Relaxed structures: MoN

The crystal structure of MoN was changed from P63mc to P63/mmc, WC type or rocksalt. The composition was held, and the atoms and the lattice relaxed within each structure's symmetry.

MoN (Fm-3m), unstable to distortion according to a learned potential, relaxed in PBE (SIESTA):
{"group": "Fm-3m", "cell": {"a": 4.348}, "sites": [["Mo", "4a", 0, 0, 0], ["N", "4b", 0, 0, 0.5]]}
